Relaxed structures: Ca2Al2O5

In Ca2Al2O5, one Al atom in 8 (4-fold site) was replaced by Ru, Pd or Ag. All runs used one cell of 36 atoms, in which the atoms and the lattice relaxed.

Ru substituting for Al (4-fold site) in Ca2Al2O5 (Ima2), 1 in 8, spin-polarized, relaxed in r2SCAN:
36
Lattice="0 5.3361 -5.2568 0 -5.2984 -5.2173 -7.4091 2.668 -2.6284" pbc="T T T"
O -3.705 0.544 -10.821
O -5.268 2.921 -10.604
Al -3.705 2.23 -10.212
O -7.301 1.375 -9.216
O -0.108 1.375 -9.216
O -3.705 2.045 -8.415
O -5.311 -0.228 -7.923
O -2.098 -0.228 -7.923
Al -7.262 0.018 -7.912
Al -0.148 0.018 -7.912
Ca -5.863 2.821 -7.942
Ca -1.546 2.821 -7.942
O -5.554 5.208 -7.882
Ca -5.779 -2.583 -7.799
Ca -1.63 -2.583 -7.799
Al -3.705 0.437 -7.631
O -7.264 1.344 -6.619
O -0.145 1.344 -6.619
O -7.402 6.681 -6.617
O -3.705 0.693 -5.859
O -5.312 2.975 -5.514
O -2.098 2.975 -5.514
O -2.141 -2.415 -5.347
Ca -5.815 -0.128 -5.274
Ca -1.594 -0.128 -5.274
Al -7.287 2.701 -5.313
Al -0.122 2.701 -5.313
Ca -5.874 5.271 -5.337
Ca -1.535 5.271 -5.337
Al -3.705 2.329 -5.153
O -7.225 1.362 -4.004
O -0.184 1.362 -4.004
O -3.705 2.046 -3.397
O -1.855 -0.128 -2.625
Ru -3.705 0.221 -2.46
O -0.007 1.345 -1.36

Ru substituting for Al (4-fold site) in Ca2Al2O5 (Ima2), 1 in 8, spin-polarized, relaxed in PBEsol:
36
Lattice="0 5.3346 -5.2636 0 -5.2924 -5.2195 -7.3679 2.6673 -2.6318" pbc="T T T"
O -3.684 0.51 -10.807
O -5.255 2.918 -10.629
Al -3.684 2.225 -10.232
O -7.249 1.381 -9.22
O -0.119 1.381 -9.22
O -3.684 2.047 -8.431
O -5.29 -0.244 -7.928
O -2.078 -0.244 -7.928
Al -7.246 0.022 -7.918
Al -0.122 0.022 -7.918
Ca -5.824 2.835 -7.941
Ca -1.543 2.835 -7.941
O -5.518 5.219 -7.864
Ca -5.744 -2.575 -7.807
Ca -1.624 -2.575 -7.807
Al -3.684 0.43 -7.651
O -7.237 1.349 -6.623
O -0.131 1.349 -6.623
O -7.357 6.678 -6.627
O -3.684 0.687 -5.873
O -5.291 2.985 -5.54
O -2.077 2.985 -5.54
O -2.112 -2.417 -5.365
Ca -5.782 -0.126 -5.288
Ca -1.586 -0.126 -5.288
Al -7.247 2.702 -5.319
Al -0.121 2.702 -5.319
Ca -5.854 5.266 -5.342
Ca -1.514 5.266 -5.342
Al -3.684 2.331 -5.179
O -7.168 1.363 -4.009
O -0.2 1.363 -4.009
O -3.684 2.033 -3.421
O -1.85 -0.116 -2.6
Ru -3.684 0.276 -2.406
O -0.011 1.343 -1.363

Pd substituting for Al (4-fold site) in Ca2Al2O5 (Ima2), 1 in 8, spin-polarized, relaxed in r2SCAN:
36
Lattice="0 5.333 -5.2222 0 -5.3014 -5.1898 -7.4597 2.6665 -2.6111" pbc="T T T"
O -3.73 0.588 -10.829
O -5.296 2.938 -10.537
Al -3.73 2.263 -10.164
O -7.35 1.372 -9.165
O -0.11 1.372 -9.165
O -3.73 2.036 -8.371
O -5.335 -0.229 -7.886
O -2.125 -0.229 -7.886
Al -7.279 0.016 -7.867
Al -0.181 0.016 -7.867
Ca -5.904 2.808 -7.901
Ca -1.555 2.808 -7.901
O -5.635 5.151 -7.884
Ca -5.834 -2.592 -7.75
Ca -1.626 -2.592 -7.75
Al -3.73 0.431 -7.569
O -7.284 1.339 -6.578
O -0.176 1.339 -6.578
O -7.454 6.686 -6.572
O -3.73 0.682 -5.793
O -5.335 2.965 -5.437
O -2.125 2.965 -5.437
O -2.164 -2.395 -5.314
Al -7.354 2.701 -5.275
Al -0.106 2.701 -5.275
Ca -5.906 5.266 -5.334
Ca -1.553 5.266 -5.334
Ca -5.865 -0.126 -5.212
Ca -1.595 -0.126 -5.212
Al -3.73 2.315 -5.086
O -7.298 1.365 -3.973
O -0.162 1.365 -3.973
O -3.73 2.056 -3.305
O -1.825 -0.182 -2.661
Pd -3.73 0.191 -2.486
O -0.006 1.353 -1.35

Pd substituting for Al (4-fold site) in Ca2Al2O5 (Ima2), 1 in 8, spin-polarized, relaxed in PBEsol:
36
Lattice="0 5.3427 -5.2279 0 -5.3134 -5.198 -7.3925 2.6713 -2.614" pbc="T T T"
O -3.696 0.578 -10.82
O -5.273 2.945 -10.555
Al -3.696 2.265 -10.179
O -7.273 1.374 -9.173
O -0.12 1.374 -9.173
O -3.696 2.044 -8.38
O -5.296 -0.251 -7.902
O -2.096 -0.251 -7.902
Al -7.255 0.015 -7.876
Al -0.138 0.015 -7.876
Ca -5.85 2.814 -7.899
Ca -1.543 2.814 -7.899
O -5.583 5.142 -7.903
Ca -5.778 -2.584 -7.764
Ca -1.615 -2.584 -7.764
Al -3.696 0.424 -7.59
O -7.221 1.34 -6.582
O -0.172 1.34 -6.582
O -7.365 6.695 -6.58
O -3.696 0.682 -5.806
O -5.299 2.985 -5.457
O -2.094 2.985 -5.457
O -2.119 -2.398 -5.327
Al -7.286 2.706 -5.281
Al -0.107 2.706 -5.281
Ca -5.855 5.268 -5.328
Ca -1.538 5.268 -5.328
Ca -5.81 -0.13 -5.223
Ca -1.582 -0.13 -5.223
Al -3.696 2.322 -5.098
O -7.216 1.368 -3.976
O -0.177 1.368 -3.976
O -3.696 2.069 -3.314
O -1.81 -0.201 -2.675
Pd -3.696 0.204 -2.472
O -0.028 1.352 -1.352

Ag substituting for Al (4-fold site) in Ca2Al2O5 (Ima2), 1 in 8, spin-polarized, relaxed in r2SCAN:
36
Lattice="0 5.3485 -5.2348 0 -5.3207 -5.2064 -7.4293 2.6742 -2.6174" pbc="T T T"
O -3.715 0.57 -10.736
O -5.28 2.942 -10.556
Al -3.715 2.248 -10.169
O -7.326 1.372 -9.191
O -0.104 1.372 -9.191
O -3.715 2.078 -8.362
O -5.323 -0.218 -7.901
O -2.107 -0.218 -7.901
Al -7.272 0.012 -7.893
Al -0.158 0.012 -7.893
Ca -5.884 2.799 -7.919
Ca -1.545 2.799 -7.919
O -5.627 5.123 -7.896
Ca -5.796 -2.584 -7.771
Ca -1.634 -2.584 -7.771
Al -3.715 0.449 -7.604
O -7.263 1.34 -6.597
O -0.167 1.34 -6.597
O -7.415 6.705 -6.592
O -3.715 0.704 -5.826
O -5.331 2.976 -5.474
O -2.098 2.976 -5.474
O -2.149 -2.406 -5.321
Al -7.306 2.71 -5.292
Al -0.123 2.71 -5.292
Ca -5.867 5.28 -5.346
Ca -1.562 5.28 -5.346
Ca -5.826 -0.131 -5.235
Ca -1.604 -0.131 -5.235
Al -3.715 2.34 -5.114
O -7.245 1.368 -3.989
O -0.184 1.368 -3.989
O -3.715 2.11 -3.345
O -1.803 -0.226 -2.661
Ag -3.715 0.126 -2.546
O -0.015 1.356 -1.358

Ag substituting for Al (4-fold site) in Ca2Al2O5 (Ima2), 1 in 8, spin-polarized, relaxed in PBEsol:
36
Lattice="0 5.356 -5.2288 0 -5.3333 -5.2057 -7.3817 2.678 -2.6144" pbc="T T T"
O -3.691 0.566 -10.718
O -5.268 2.95 -10.551
Al -3.691 2.253 -10.164
O -7.268 1.37 -9.183
O -0.114 1.37 -9.183
O -3.691 2.084 -8.351
O -5.296 -0.24 -7.899
O -2.085 -0.24 -7.899
Al -7.259 0.009 -7.887
Al -0.123 0.009 -7.887
Ca -5.844 2.803 -7.903
Ca -1.538 2.803 -7.903
O -5.594 5.106 -7.891
Ca -5.758 -2.576 -7.772
Ca -1.624 -2.576 -7.772
Al -3.691 0.441 -7.607
O -7.214 1.338 -6.59
O -0.168 1.338 -6.59
O -7.349 6.712 -6.586
O -3.691 0.698 -5.819
O -5.305 2.991 -5.48
O -2.077 2.991 -5.48
O -2.113 -2.406 -5.323
Al -7.266 2.712 -5.288
Al -0.116 2.712 -5.288
Ca -5.827 5.277 -5.338
Ca -1.555 5.277 -5.338
Ca -5.787 -0.135 -5.233
Ca -1.595 -0.135 -5.233
Al -3.691 2.344 -5.111
O -7.181 1.369 -3.984
O -0.201 1.369 -3.984
O -3.691 2.126 -3.334
O -1.788 -0.25 -2.662
Ag -3.691 0.14 -2.54
O -0.032 1.356 -1.358
